Ti3S2Se2Te2 (P3m1)

This crystal was modelled from Mo3S2Se2Te2 (P3m1) by replacing Mo by Ti.

r2SCAN+D3(BJ): meta-GGA DFT (VASP), gave the structure
HSE06+D3(BJ): hybrid DFT (VASP), at the r2SCAN+D3(BJ) geometry
rev-vdW-DF2: plane-wave DFT (VASP), relaxed for itself
LDA: plane-wave DFT (GPAW), at the r2SCAN+D3(BJ) geometry

Computing times, on virtual CPUs of a shared Intel Xeon server
Method | k-points | One run
r2SCAN+D3(BJ) (VASP) | 11×11×2 | not given
r2SCAN+D3(BJ) (GPAW) | 11×11×2 | 2.7 min on 8 CPUs
rev-vdW-DF2 (VASP) | 11×11×2 | not given
LDA (GPAW) | 11×11×2 | 2.9 min on 2 CPUs
TASK (VASP) | 11×11×2 | not given
r2SCAN+rVV10 (VASP) | 11×11×2 | not given
HSE06+D3(BJ) (VASP) | 10×10×2 | not given
One run is the wall time to compute the 9-atom cell from scratch, at fixed geometry with those k-points, plus any analysis of its bands, orbitals and charges, which differs between methods. HSE06+D3(BJ) (VASP) takes its exact exchange from every second k-point along each axis.

A machine-learned potential finds that this structure, once disturbed, distorts and gains at least 15 meV per atom. The formation energy's elemental references include the S8 molecule. HSE06+D3(BJ) tends to make a metal's bands too wide and its moments too large, so a GGA is often nearer to measurement. The density of states is a broadened average over interpolated bands, and can be 20% or more from the value at the Fermi level itself.

The crystal is trigonal (P3m1). Its primitive cell in JSON:
{"lattice_angstrom": [[3.4902, 0.0, 0.0], [-1.7451, 3.0226, 0.0], [0.0, 0.0, 19.828]], "species": ["S", "S", "Se", "Se", "Ti", "Ti", "Ti", "Te", "Te"], "fractional": [[0.0, 0.0, 0.5997], [0.0, 0.0, 0.7468], [0.3333, 0.6667, 0.285], [0.3333, 0.6667, 0.446], [0.0, 0.0, 0.9996], [0.0, 0.0, 0.3658], [0.3333, 0.6667, 0.6727], [0.3333, 0.6667, 0.0936], [0.3333, 0.6667, 0.9061]]}

Property | r2SCAN+D3(BJ) | HSE06+D3(BJ) | rev-vdW-DF2 | LDA
Formation energy (eV/atom) | −1.042 | n/a | −0.940 | n/a
Volume per atom (Å³) | 23.24 | n/a | 22.88 | n/a
Density of states at E_F (states/eV per atom) | 0.52 | 0.24 | 0.71 | 0.69

It has no band gap in r2SCAN+D3(BJ), and the states at the Fermi level are mainly Ti d. It has none in HSE06+D3(BJ) either.